Relaxed structures: MgH2SeO5

In MgH2SeO5, one Mg atom in 4 was replaced by Zn, Ga or In. All runs used one cell of 36 atoms, in which the atoms and the lattice relaxed.

Zn substituting for Mg in MgH2SeO5 (C2/c), 1 in 4, relaxed in PBEsol:
{"group": "P-1", "cell": {"a": 6.877, "b": 7.972, "c": 7.996, "alpha": 61.8, "beta": 89.68, "gamma": 89.36}, "sites": [["H", "2i", 0.0128, 0.3462, 0.4505], ["H", "2i", 0.2308, 0.3014, 0.4038], ["H", "2i", 0.2675, 0.1988, 0.0971], ["H", "2i", 0.4866, 0.1534, 0.0511], ["Mg", "1b", 0, 0, 0.5], ["Mg", "2i", 0.2498, 0.2489, 0.7505], ["O", "2i", 0.0262, 0.7641, 0.1546], ["O", "2i", 0.0494, 0.1365, 0.2091], ["O", "2i", 0.1229, 0.2501, 0.5007], ["O", "2i", 0.2045, 0.5417, 0.6116], ["O", "2i", 0.2211, 0.5912, 0.9806], ["O", "2i", 0.2766, 0.904, 0.521], ["O", "2i", 0.297, 0.9554, 0.8881], ["O", "2i", 0.3746, 0.2472, 0.9991], ["O", "2i", 0.4482, 0.3644, 0.2908], ["O", "2i", 0.475, 0.736, 0.3457], ["Se", "2i", 0.124, 0.7915, 0.9558], ["Se", "2i", 0.3767, 0.7061, 0.5451], ["Zn", "1e", 0.5, 0.5, 0]]}

Ga substituting for Mg in MgH2SeO5 (C2/c), 1 in 4, relaxed in PBEsol:
{"group": "P-1", "cell": {"a": 6.871, "b": 7.987, "c": 8.015, "alpha": 61.82, "beta": 89.45, "gamma": 89.35}, "sites": [["Ga", "1e", 0.5, 0.5, 0], ["H", "2i", 0.0122, 0.3472, 0.4494], ["H", "2i", 0.2282, 0.3033, 0.3986], ["H", "2i", 0.2681, 0.202, 0.0971], ["H", "2i", 0.4898, 0.1535, 0.0515], ["Mg", "1b", 0, 0, 0.5], ["Mg", "2i", 0.2477, 0.2488, 0.7472], ["O", "2i", 0.0279, 0.7648, 0.1573], ["O", "2i", 0.0537, 0.136, 0.2093], ["O", "2i", 0.1233, 0.2515, 0.498], ["O", "2i", 0.1996, 0.5405, 0.6138], ["O", "2i", 0.2331, 0.5889, 0.9803], ["O", "2i", 0.2769, 0.9036, 0.5222], ["O", "2i", 0.3009, 0.9577, 0.8889], ["O", "2i", 0.3792, 0.2514, 0.0009], ["O", "2i", 0.4515, 0.3715, 0.2806], ["O", "2i", 0.4774, 0.7297, 0.3507], ["Se", "2i", 0.1242, 0.793, 0.9556], ["Se", "2i", 0.3743, 0.7038, 0.5477]]}

In substituting for Mg in MgH2SeO5 (C2/c), 1 in 4, relaxed in PBEsol:
{"group": "P-1", "cell": {"a": 6.936, "b": 8.099, "c": 8.163, "alpha": 61.48, "beta": 89.15, "gamma": 89.82}, "sites": [["H", "2i", 0.0185, 0.3449, 0.4528], ["H", "2i", 0.2336, 0.2986, 0.4081], ["H", "2i", 0.2658, 0.1788, 0.1018], ["H", "2i", 0.4882, 0.1411, 0.0532], ["In", "1e", 0.5, 0.5, 0], ["Mg", "1b", 0, 0, 0.5], ["Mg", "2i", 0.2506, 0.2456, 0.7485], ["O", "2i", 0.0195, 0.7788, 0.1472], ["O", "2i", 0.0557, 0.131, 0.2127], ["O", "2i", 0.124, 0.2483, 0.5023], ["O", "2i", 0.2031, 0.5373, 0.612], ["O", "2i", 0.2082, 0.5917, 0.9868], ["O", "2i", 0.271, 0.8998, 0.515], ["O", "2i", 0.2953, 0.9556, 0.8802], ["O", "2i", 0.3741, 0.2299, 0.0039], ["O", "2i", 0.4508, 0.3589, 0.3023], ["O", "2i", 0.4711, 0.7351, 0.3395], ["Se", "2i", 0.1147, 0.7977, 0.9522], ["Se", "2i", 0.3717, 0.7062, 0.5367]]}
